Relaxed structures: La2Cu2GeSn

Films of La2Cu2GeSn with (11-20) faces were cut to different thicknesses. Each has the bulk's composition, and bare surfaces. The in-plane lattice was held at the bulk's, and all atoms relaxed.

The (11-20) surface of La2Cu2GeSn (P-6m2), 4.4 Å film, relaxed in r2SCAN:
12
Lattice="8.3222 0 0 0 7.6847 0 0 0 15.2049" pbc="T T F"
Sn 4.161 1.367 6.214
Cu 0 1.021 6.585
La 2.05 3.921 6.737
La 6.273 3.921 6.737
Ge 0 6.282 6.685
Cu 4.161 6.542 6.729
La 2.05 0.078 8.468
La 6.273 0.078 8.468
Ge 0 2.44 8.52
Cu 4.161 2.7 8.476
Cu 0 4.863 8.62
Sn 4.161 5.21 8.991

The (11-20) surface of La2Cu2GeSn (P-6m2), 4.4 Å film, relaxed in PBEsol:
12
Lattice="8.0879 0 0 0 7.637 0 0 0 15.2049" pbc="T T F"
Sn 4.044 1.33 6.184
Cu 0 1.065 6.603
Ge 0 6.275 6.629
La 1.995 3.886 6.741
La 6.093 3.886 6.741
Cu 4.044 6.468 6.744
La 1.995 0.068 8.464
La 6.093 0.068 8.464
Cu 4.044 2.65 8.46
Ge 0 2.457 8.576
Cu 0 4.883 8.601
Sn 4.044 5.148 9.021

The (11-20) surface of La2Cu2GeSn (P-6m2), 6.6 Å film, relaxed in r2SCAN:
18
Lattice="8.3222 0 0 0 7.6847 0 0 0 17.4098" pbc="T T F"
Sn 4.161 1.454 6.242
La 1.978 3.886 6.583
La 6.345 3.886 6.583
Ge 0 6.271 6.578
Cu 4.161 6.647 6.703
Cu 0 0.998 6.834
La 2.071 0.006 8.705
La 6.251 0.006 8.705
Cu 4.161 2.435 8.705
Ge 0 2.65 8.705
Sn 4.161 4.998 8.705
Cu 0 5.099 8.705
Cu 0 0.998 10.576
Cu 4.161 6.647 10.707
La 1.978 3.886 10.827
La 6.345 3.886 10.827
Ge 0 6.271 10.832
Sn 4.161 1.454 11.168

The (11-20) surface of La2Cu2GeSn (P-6m2), 6.6 Å film, relaxed in PBEsol:
18
Lattice="8.0879 0 0 0 7.637 0 0 0 17.4098" pbc="T T F"
Sn 4.044 1.401 6.25
La 1.919 3.857 6.584
La 6.169 3.857 6.584
Ge 0 6.282 6.579
Cu 4.044 6.543 6.685
Cu 0 1.057 6.814
La 2.015 0.007 8.705
La 6.073 0.007 8.705
Cu 4.044 2.401 8.705
Ge 0 2.642 8.705
Sn 4.044 4.953 8.705
Cu 0 5.091 8.705
Cu 0 1.057 10.595
Cu 4.044 6.543 10.724
La 1.919 3.857 10.826
La 6.169 3.857 10.826
Ge 0 6.282 10.831
Sn 4.044 1.401 11.159

The (11-20) surface of La2Cu2GeSn (P-6m2), 8.8 Å film, relaxed in r2SCAN:
24
Lattice="8.3222 0 0 0 7.6847 0 0 0 19.6147" pbc="T T F"
Sn 4.161 1.457 6.214
La 1.985 3.886 6.627
La 6.338 3.886 6.627
Ge 0 6.246 6.664
Cu 4.161 6.666 6.664
Cu 0 0.998 6.772
La 2.042 0.008 8.631
La 6.28 0.008 8.631
Cu 4.161 2.495 8.649
Ge 0 2.594 8.676
Sn 4.161 5.078 8.686
Cu 0 5.103 8.844
Cu 0 1.261 10.771
Sn 4.161 1.236 10.928
Ge 0 6.436 10.939
La 2.042 3.85 10.984
La 6.28 3.85 10.984
Cu 4.161 6.337 10.966
Cu 0 4.841 12.843
La 1.985 0.043 12.988
La 6.338 0.043 12.988
Ge 0 2.404 12.951
Cu 4.161 2.823 12.95
Sn 4.161 5.3 13.4

The (11-20) surface of La2Cu2GeSn (P-6m2), 8.8 Å film, relaxed in PBEsol:
24
Lattice="8.0879 0 0 0 7.637 0 0 0 19.6147" pbc="T T F"
Sn 4.044 1.423 6.205
La 1.924 3.853 6.647
La 6.164 3.853 6.647
Ge 0 6.234 6.636
Cu 4.044 6.593 6.678
Cu 0 1.03 6.769
La 1.984 0.009 8.635
La 6.104 0.009 8.635
Cu 4.044 2.476 8.635
Ge 0 2.581 8.706
Sn 4.044 5.044 8.713
Cu 0 5.079 8.823
Cu 0 1.26 10.791
Sn 4.044 1.226 10.901
Ge 0 6.4 10.908
La 1.984 3.827 10.98
La 6.104 3.827 10.98
Cu 4.044 6.294 10.98
Cu 0 4.849 12.845
Cu 4.044 2.774 12.937
La 1.924 0.035 12.968
La 6.164 0.035 12.968
Ge 0 2.416 12.979
Sn 4.044 5.242 13.41
